Relaxed structures: NiZrP2

In NiZrP2, every Ni atom was replaced by Co, Pd, Ir or Pt. Each began in the structure of NiZrP2, and the atoms and the lattice relaxed within its symmetry.

NiZrP2 (P4/nmm), relaxed in PBE (our DFT code):
{"group": "P4/nmm", "origin": 2, "cell": {"a": 3.613, "c": 8.951}, "sites": [["Ni", "2b", 0.25, 0.75, 0.5], ["P", "2a", 0.25, 0.75, 0], ["P", "2c", 0.25, 0.25, 0.3444], ["Zr", "2c", 0.25, 0.25, 0.7697]]}

CoZrP2 (P4/nmm), relaxed in PBEsol (VASP):
{"group": "P4/nmm", "origin": 2, "cell": {"a": 3.558, "c": 8.812}, "sites": [["Co", "2b", 0.25, 0.75, 0.5], ["P", "2a", 0.25, 0.75, 0], ["P", "2c", 0.25, 0.25, 0.3501], ["Zr", "2c", 0.25, 0.25, 0.7676]]}

CoZrP2 (P4/nmm), relaxed in r2SCAN (our DFT code):
{"group": "P4/nmm", "origin": 2, "cell": {"a": 3.578, "c": 8.918}, "sites": [["Co", "2b", 0.25, 0.75, 0.5], ["P", "2a", 0.25, 0.75, 0], ["P", "2c", 0.25, 0.25, 0.3524], ["Zr", "2c", 0.25, 0.25, 0.7683]]}

PdZrP2 (P4/nmm), unstable to distortion according to a learned potential, relaxed in PBEsol (VASP):
{"group": "P4/nmm", "origin": 2, "cell": {"a": 3.7, "c": 9.079}, "sites": [["P", "2a", 0.25, 0.75, 0], ["P", "2c", 0.25, 0.25, 0.318], ["Pd", "2b", 0.25, 0.75, 0.5], ["Zr", "2c", 0.25, 0.25, 0.7792]]}

PdZrP2 (P4/nmm), unstable to distortion according to a learned potential, relaxed in r2SCAN (our DFT code):
{"group": "P4/nmm", "origin": 2, "cell": {"a": 3.72, "c": 9.244}, "sites": [["P", "2a", 0.25, 0.75, 0], ["P", "2c", 0.25, 0.25, 0.3197], ["Pd", "2b", 0.25, 0.75, 0.5], ["Zr", "2c", 0.25, 0.25, 0.7808]]}

IrZrP2 (P4/nmm), unstable to distortion according to a learned potential, relaxed in PBEsol (VASP):
{"group": "P4/nmm", "origin": 2, "cell": {"a": 3.776, "c": 8.763}, "sites": [["Ir", "2b", 0.25, 0.75, 0.5], ["P", "2a", 0.25, 0.75, 0], ["P", "2c", 0.25, 0.25, 0.331], ["Zr", "2c", 0.25, 0.25, 0.7743]]}

IrZrP2 (P4/nmm), unstable to distortion according to a learned potential, relaxed in r2SCAN (our DFT code):
{"group": "P4/nmm", "origin": 2, "cell": {"a": 3.798, "c": 8.871}, "sites": [["Ir", "2b", 0.25, 0.75, 0.5], ["P", "2a", 0.25, 0.75, 0], ["P", "2c", 0.25, 0.25, 0.3355], ["Zr", "2c", 0.25, 0.25, 0.7762]]}

PtZrP2 (P4/nmm), unstable to distortion according to a learned potential, relaxed in PBEsol (VASP):
{"group": "P4/nmm", "origin": 2, "cell": {"a": 3.725, "c": 9.068}, "sites": [["P", "2a", 0.25, 0.75, 0], ["P", "2c", 0.25, 0.25, 0.311], ["Pt", "2b", 0.25, 0.75, 0.5], ["Zr", "2c", 0.25, 0.25, 0.779]]}

PtZrP2 (P4/nmm), unstable to distortion according to a learned potential, relaxed in r2SCAN (our DFT code):
{"group": "P4/nmm", "origin": 2, "cell": {"a": 3.742, "c": 9.229}, "sites": [["P", "2a", 0.25, 0.75, 0], ["P", "2c", 0.25, 0.25, 0.314], ["Pt", "2b", 0.25, 0.75, 0.5], ["Zr", "2c", 0.25, 0.25, 0.7805]]}

PdZrP2 (P4/nmm), held on the lattice of NiZrP2, relaxed in PBE (our DFT code):
{"group": "P4/nmm", "origin": 2, "cell": {"a": 3.613, "c": 8.951}, "sites": [["P", "2a", 0.25, 0.75, 0], ["P", "2c", 0.25, 0.25, 0.3116], ["Pd", "2b", 0.25, 0.75, 0.5], ["Zr", "2c", 0.25, 0.25, 0.7804]]}

PdZrP2 (P4/nmm), held on the lattice of NiZrP2, relaxed in PBEsol (VASP):
{"group": "P4/nmm", "origin": 2, "cell": {"a": 3.578, "c": 8.83}, "sites": [["P", "2a", 0.25, 0.75, 0], ["P", "2c", 0.25, 0.25, 0.3116], ["Pd", "2b", 0.25, 0.75, 0.5], ["Zr", "2c", 0.25, 0.25, 0.7798]]}

PdZrP2 (P4/nmm), held on the lattice of NiZrP2, relaxed in r2SCAN (our DFT code):
{"group": "P4/nmm", "origin": 2, "cell": {"a": 3.597, "c": 8.95}, "sites": [["P", "2a", 0.25, 0.75, 0], ["P", "2c", 0.25, 0.25, 0.3137], ["Pd", "2b", 0.25, 0.75, 0.5], ["Zr", "2c", 0.25, 0.25, 0.7807]]}
